Orthorhombic V8N5 from first principles

V8N5 was built from Nb8N5 (Cmmm) by replacing Nb by V.

We optimised the atoms and lattice with plane-wave PBE in Quantum ESPRESSO, keeping the symmetry. For comparison we relaxed it with the machine-learned potential PET-OMat-S.

Computing times, on virtual CPUs of a shared server
Method | k-points | One run
PBE (Quantum ESPRESSO) | 7×7×5 | 2.1 min on 8 CPUs
PET-OMat-S | n/a | under 1 s on 1 CPU
One run is the wall time to compute the 13-atom cell from scratch, at fixed geometry with those k-points, plus any analysis of its bands, orbitals and charges, which differs between methods.

The density of states is a broadened average over interpolated bands, and can be 20% or more from the value at the Fermi level itself.

data_V8N5
_symmetry_space_group_name_H-M 'Cmmm'
_symmetry_Int_Tables_number 65
_cell_length_a 5.68
_cell_length_b 8.065
_cell_length_c 5.703
_cell_angle_alpha 90
_cell_angle_beta 90
_cell_angle_gamma 90
loop_
_atom_site_label
_atom_site_fract_x
_atom_site_fract_y
_atom_site_fract_z
N1 0 0.5 0
N2 0.25 0.25 0.2536
V1 0.2464 0 0.2481
V2 0 0.2494 0.5
V3 0 0.2522 0

Method | Formation energy (eV/atom) | Volume per atom (Å³) | Bulk modulus (GPa) | Density of states within 0.4 eV of E_F (states/eV per atom)
PBE | −0.936 | 10.05 | n/a | 0.77
PET-OMat-S | −0.958 | 10.13 | 258 | n/a

It has no band gap in PBE, and the states at the Fermi level are mainly V d.

At 0 K, PET-OMat-S finds no imaginary vibration in a supercell of 52 atoms.